Crystal record: TaNbSe5 (Cm)

TaNbSe5 was derived from TaNbO5 (Cm; itself made from Nb2O5 by substitution) by replacing O by Se.

How was it computed?
PBEsol: plane-wave DFT (VASP), gave the structure
MACE-MPA-0: machine-learned potential, relaxed for itself

Computing times, on virtual CPUs of a shared server
Method | k-points | One run
PBEsol (VASP) | 6×6×6 | 3.5 min on 2 CPUs
rSCAN (VASP) | 6×6×6 | 4.8 min on 4 CPUs
MACE-MPA-0 | n/a | under 1 s on 1 CPU
One run is the wall time to compute the 7-atom cell from scratch, at fixed geometry with those k-points, plus any analysis of its bands, orbitals and charges, which differs between methods.

Where are the atoms?
The crystal is monoclinic (Cm). Its primitive cell in POSCAR format:
TaNbSe5
1.0
7.5866 -2.4983 0.0833
7.5866 2.4983 0.0833
-0.0244 0 5.2189
Se Nb Ta
5 1 1
Direct
0.846 0.846 0.4664
0.1524 0.1524 0.5326
0.0002 0.0002 0.9982
0.6698 0.6698 0.9688
0.3297 0.3297 0.0366
0.8416 0.8416 0.9065
0.1603 0.1603 0.0908

Ta has 6 Se at 2.31 to 2.92 Å; Nb has 6 Se at 2.30 to 2.92 Å.

What is known of its stability?
At 0 K, MACE-MPA-0 finds it unstable, with imaginary vibration in a supercell of 56 atoms (down to 30i cm⁻¹).

What does the calculation predict?
Method | Formation energy (eV/atom) | Volume per atom (Å³) | Bulk modulus (GPa)
PBEsol | −0.369 | 28.26 | n/a
MACE-MPA-0 | −0.449 | 31.60 | 23

It has no band gap in PBEsol.